GePb2C2Sn (Imm2)

GePb2C2Sn was derived from GeSi2C2Sn (Imm2; itself made from SiC by substitution) by replacing Si by Pb.

How was it computed?
The geometry is from PBEsol (420 eV cutoff) under symmetry constraints. Values from the machine-learned potential PET-MAD-S 1.6 follow a separate relaxation.

Computing times, on virtual CPUs of a shared Intel Xeon (Granite Rapids) server
Method | k-points | One run
PBEsol | 10×10×10 | 5.6 min on 1 CPU
r2SCAN | 10×10×10 | 3.4 min on 1 CPU
PET-MAD-S 1.6 | n/a | under 1 s on 1 CPU
One run is the wall time to compute the 6-atom cell from scratch, at fixed geometry with those k-points, plus any analysis of its bands, orbitals and charges, which differs between methods.

The cell's proportions changed by 22% as it relaxed. The density of states is a broadened average over interpolated bands, and can be 20% or more from the value at the Fermi level itself. The formation energy's elemental references include diamond-cubic C.

Where are the atoms?
{"space_group": "Imm2 (No. 44)", "abc_angstrom": [3.9, 11.683, 5.622], "angles": [90, 90, 90], "sites": [["C", "4d", 0, 0.1659, 0.007], ["Pb", "4d", 0, 0.315, 0.2774], ["Ge", "2b", 0.5, 0, 0.4915], ["Sn", "2a", 0, 0, 0.1895]]}

What does the calculation predict?
Property | PBEsol | PET-MAD-S 1.6
Formation energy (eV/atom) | 0.999 | 0.958
Volume per atom (Å³) | 21.35 | 21.68
Bulk modulus (GPa) | n/a | 71
Density of states at E_F (states/eV per atom) | 0.12 | n/a

It has no band gap in PBEsol.

What is known of its stability?
At 0 K, PET-MAD-S 1.6 finds no imaginary vibration in a supercell of 48 atoms. In PBEsol it is unstable against its elements.